Relaxed structures: LaAsO3

In LaAsO3, every As atom was replaced by P or Sb. Each began in the structure of LaAsO3, and the atoms and the lattice relaxed within its symmetry.

LaAsO3 (R3m), relaxed in PBEsol (Quantum ESPRESSO) (doubtful: two programs disagree under PBEsol):
{"group": "R3m", "cell": {"a": 6.43, "c": 8.436}, "sites": [["As", "3a", 0, 0, 0.3552], ["La", "3a", 0, 0, 0.9972], ["O", "9b", 0.1964, 0.3928, 0.9042]]}

LaPO3 (R3m), relaxed in PBEsol (Quantum ESPRESSO):
{"group": "R3m", "cell": {"a": 6.474, "c": 6.467}, "sites": [["La", "3a", 0, 0, 0.9231], ["O", "9b", 0.2073, 0.4146, 0.9218], ["P", "3a", 0, 0, 0.3763]]}

LaSbO3 (R3m), relaxed in r2SCAN (VASP):
{"group": "R3m", "cell": {"a": 6.595, "c": 8.198}, "sites": [["La", "3a", 0, 0, 0.9876], ["O", "9b", 0.1943, 0.3887, 0.9003], ["Sb", "3a", 0, 0, 0.3764]]}

LaPO3 (R3m), held on the lattice of LaAsO3, relaxed in r2SCAN (VASP) (doubtful: two programs disagree under PBEsol):
{"group": "R3m", "cell": {"a": 6.464, "c": 8.304}, "sites": [["La", "3a", 0, 0, 0.986], ["O", "9b", 0.2056, 0.4112, 0.9125], ["P", "3a", 0, 0, 0.3415]]}

LaPO3 (R3m), held on the lattice of LaAsO3, relaxed in PBEsol (Quantum ESPRESSO) (doubtful: two programs disagree under PBEsol):
{"group": "R3m", "cell": {"a": 6.429, "c": 8.436}, "sites": [["La", "3a", 0, 0, 0.9927], ["O", "9b", 0.204, 0.408, 0.9107], ["P", "3a", 0, 0, 0.3401]]}
